Relaxed structures: ZrPtSi2

Films of ZrPtSi2 with (100) faces were cut to different thicknesses. Each has the bulk's composition, and bare surfaces. Indices refer to the conventional cell of the ordered crystal (Pmn21). The in-plane lattice was held at the bulk's, and all atoms relaxed.

ZrPtSi2 (Pmn21), relaxed in PBEsol:
{"group": "Pmn2_1", "cell": {"a": 4.065, "b": 5.749, "c": 5.293}, "sites": [["Pt", "2a", 0, 0.3961, 0.639], ["Si", "2a", 0, 0.3493, 0.1369], ["Si", "2a", 0, 0.7655, 0.3604], ["Zr", "2a", 0, 0.9086, 0.8637]]}

The (100) surface of ZrPtSi2 (Pmn21), 4.1 Å film, relaxed in PBEsol:
8
Lattice="5.7483 0 0 0 5.2926 0 0 0 15.033" pbc="T T F"
Si 3.524 3.196 6.374
Si 1.471 4.642 6.448
Pt 3.435 0.756 6.464
Zr 0.589 1.992 6.808
Zr 5.159 4.638 8.225
Si 4.277 1.995 8.585
Pt 2.313 3.402 8.569
Si 2.225 0.55 8.659

The (100) surface of ZrPtSi2 (Pmn21), 6.1 Å film, relaxed in PBEsol:
12
Lattice="5.7483 0 0 0 5.2926 0 0 0 17.0661" pbc="T T F"
Si 3.681 3.298 6.404
Si 1.456 4.584 6.375
Pt 3.487 0.737 6.591
Zr 0.535 1.942 6.749
Si 2.018 0.569 8.533
Si 4.303 2.028 8.533
Pt 2.243 3.433 8.533
Zr 5.197 4.606 8.533
Zr 0.535 1.942 10.317
Pt 3.487 0.737 10.475
Si 3.681 3.298 10.662
Si 1.456 4.584 10.691

The (100) surface of ZrPtSi2 (Pmn21), 8.1 Å film, relaxed in PBEsol:
16
Lattice="5.7483 0 0 0 5.2926 0 0 0 19.0991" pbc="T T F"
Si 3.627 3.277 6.423
Si 1.459 4.571 6.416
Pt 3.439 0.763 6.551
Zr 0.553 1.954 6.727
Si 1.997 0.666 8.531
Si 4.365 1.952 8.513
Zr 5.22 4.56 8.499
Pt 2.259 3.428 8.605
Pt 3.489 0.782 10.494
Zr 0.529 1.914 10.6
Si 3.751 3.312 10.568
Si 1.383 4.598 10.586
Zr 5.195 4.6 12.373
Pt 2.309 3.41 12.548
Si 2.121 0.631 12.676
Si 4.289 1.925 12.683
